Relaxed structures: Ba4Pd4Li3AgZn4

In Ba4Pd4Li3AgZn4, every Ag atom was replaced by Cu, Cd or Au. Each began in the structure of Ba4Pd4Li3AgZn4, and the atoms and the lattice relaxed within its symmetry.

Ba4Pd4Li3AgZn4 (R3m), relaxed in BEEF-vdW (VASP):
{"group": "R3m", "cell": {"a": 9.193, "c": 16.872}, "sites": [["Ag", "3a", 0, 0, 0.7985], ["Ba", "3a", 0, 0, 0.9949], ["Ba", "9b", 0.168, 0.3361, 0.3329], ["Li", "9b", 0.167, 0.3339, 0.1469], ["Pd", "3a", 0, 0, 0.1926], ["Pd", "9b", 0.0057, 0.5028, 0.1977], ["Zn", "3a", 0, 0, 0.5132], ["Zn", "9b", 0.1676, 0.3351, 0.8437]]}

Ba4Pd4Li3AgZn4 (R3m), relaxed in r2SCAN+SOC (our DFT code):
{"group": "R3m", "cell": {"a": 9.008, "c": 16.78}, "sites": [["Ag", "3a", 0, 0, 0.8031], ["Ba", "3a", 0, 0, 0.9956], ["Ba", "9b", 0.1694, 0.3388, 0.3319], ["Li", "9b", 0.1679, 0.3359, 0.1479], ["Pd", "3a", 0, 0, 0.1899], ["Pd", "9b", 0.0041, 0.5021, 0.1954], ["Zn", "3a", 0, 0, 0.5154], ["Zn", "9b", 0.1674, 0.3347, 0.8444]]}

Ba4Pd4Li3CuZn4 (R3m), relaxed in PBEsol (our DFT code):
{"group": "R3m", "cell": {"a": 8.859, "c": 16.321}, "sites": [["Ba", "3a", 0, 0, 0.4963], ["Ba", "9b", 0.1714, 0.3429, 0.8328], ["Cu", "3a", 0, 0, 0.3128], ["Li", "9b", 0.1673, 0.3346, 0.6452], ["Pd", "3a", 0, 0, 0.6923], ["Pd", "9b", 0.1671, 0.3343, 0.0287], ["Zn", "3a", 0, 0, 0.0142], ["Zn", "9b", 0.0036, 0.5018, 0.0089]]}

Ba4Pd4Li3CuZn4 (R3m), relaxed in BEEF-vdW (VASP):
{"group": "R3m", "cell": {"a": 9.111, "c": 16.782}, "sites": [["Ba", "3a", 0, 0, 0.9951], ["Ba", "9b", 0.1704, 0.3409, 0.3344], ["Cu", "3a", 0, 0, 0.8079], ["Li", "9b", 0.0004, 0.5002, 0.8138], ["Pd", "3a", 0, 0, 0.1929], ["Pd", "9b", 0.001, 0.5005, 0.1967], ["Zn", "3a", 0, 0, 0.5118], ["Zn", "9b", 0.0036, 0.5018, 0.5068]]}

Ba4Pd4Li3CuZn4 (R3m), relaxed in HSE06 (our DFT code):
{"group": "R3m", "cell": {"a": 9.041, "c": 16.736}, "sites": [["Ba", "3a", 0, 0, 0.9954], ["Ba", "9b", 0.1706, 0.3413, 0.3335], ["Cu", "3a", 0, 0, 0.8121], ["Li", "9b", 0, 0.5, 0.8143], ["Pd", "3a", 0, 0, 0.1902], ["Pd", "9b", 0.0001, 0.5001, 0.1935], ["Zn", "3a", 0, 0, 0.5135], ["Zn", "9b", 0.0043, 0.5021, 0.5092]]}

Ba4Pd4Li3CdZn4 (R3m), relaxed in PBEsol (our DFT code):
{"group": "R3m", "cell": {"a": 8.961, "c": 16.57}, "sites": [["Ba", "3a", 0, 0, 0.4987], ["Ba", "9b", 0.1667, 0.3335, 0.8291], ["Cd", "3a", 0, 0, 0.3002], ["Li", "9b", 0.1687, 0.3374, 0.6445], ["Pd", "3a", 0, 0, 0.6916], ["Pd", "9b", 0.0021, 0.501, 0.6963], ["Zn", "3a", 0, 0, 0.0187], ["Zn", "9b", 0.1692, 0.3385, 0.3479]]}

Ba4Pd4Li3CdZn4 (R3m), relaxed in BEEF-vdW (VASP):
{"group": "R3m", "cell": {"a": 9.235, "c": 16.999}, "sites": [["Ba", "3a", 0, 0, 0.998], ["Ba", "9b", 0.0016, 0.5008, 0.9969], ["Cd", "3a", 0, 0, 0.7969], ["Li", "9b", 0.1674, 0.3348, 0.1452], ["Pd", "3a", 0, 0, 0.1927], ["Pd", "9b", 0.0043, 0.5022, 0.1969], ["Zn", "3a", 0, 0, 0.5142], ["Zn", "9b", 0.1698, 0.3396, 0.848]]}

Ba4Pd4Li3CdZn4 (R3m), relaxed in HSE06 (our DFT code):
{"group": "R3m", "cell": {"a": 9.148, "c": 16.969}, "sites": [["Ba", "3a", 0, 0, 0.9998], ["Ba", "9b", 0.167, 0.3339, 0.3298], ["Cd", "3a", 0, 0, 0.8025], ["Li", "9b", 0.1688, 0.3375, 0.1468], ["Pd", "3a", 0, 0, 0.1898], ["Pd", "9b", 0.0028, 0.5014, 0.194], ["Zn", "3a", 0, 0, 0.5177], ["Zn", "9b", 0.1698, 0.3395, 0.847]]}

Ba4Pd4Li3AuZn4 (R3m), relaxed in PBEsol (our DFT code):
{"group": "R3m", "cell": {"a": 8.924, "c": 16.383}, "sites": [["Au", "3a", 0, 0, 0.8016], ["Ba", "3a", 0, 0, 0.9957], ["Ba", "9b", 0.1712, 0.3424, 0.3327], ["Li", "9b", 0.1683, 0.3366, 0.1457], ["Pd", "3a", 0, 0, 0.1902], ["Pd", "9b", 0.005, 0.5025, 0.1977], ["Zn", "3a", 0, 0, 0.5173], ["Zn", "9b", 0.167, 0.334, 0.8433]]}

Ba4Pd4Li3AuZn4 (R3m), relaxed in BEEF-vdW (VASP):
{"group": "R3m", "cell": {"a": 9.189, "c": 16.822}, "sites": [["Au", "3a", 0, 0, 0.7966], ["Ba", "3a", 0, 0, 0.9936], ["Ba", "9b", 0.1701, 0.3402, 0.3341], ["Li", "9b", 0.1668, 0.3335, 0.1473], ["Pd", "3a", 0, 0, 0.1912], ["Pd", "9b", 0.0076, 0.5038, 0.1988], ["Zn", "3a", 0, 0, 0.513], ["Zn", "9b", 0.1672, 0.3344, 0.8426]]}

Ba4Pd4Li3AuZn4 (R3m), relaxed in r2SCAN+SOC (our DFT code):
{"group": "R3m", "cell": {"a": 9.002, "c": 16.725}, "sites": [["Au", "3a", 0, 0, 0.8023], ["Ba", "3a", 0, 0, 0.995], ["Ba", "9b", 0.1715, 0.343, 0.3333], ["Li", "9b", 0.168, 0.336, 0.1486], ["Pd", "3a", 0, 0, 0.1875], ["Pd", "9b", 0.0055, 0.5028, 0.1963], ["Zn", "3a", 0, 0, 0.5164], ["Zn", "9b", 0.1667, 0.3333, 0.8423]]}

Ba4Pd4Li3AuZn4 (R3m), relaxed in HSE06 (our DFT code):
{"group": "R3m", "cell": {"a": 9.103, "c": 16.758}, "sites": [["Au", "3a", 0, 0, 0.3027], ["Ba", "3a", 0, 0, 0.4949], ["Ba", "9b", 0.1713, 0.3425, 0.8338], ["Li", "9b", 0.1677, 0.3355, 0.6481], ["Pd", "3a", 0, 0, 0.6877], ["Pd", "9b", 0.0065, 0.5032, 0.6958], ["Zn", "3a", 0, 0, 0.0163], ["Zn", "9b", 0.0003, 0.5001, 0.0093]]}
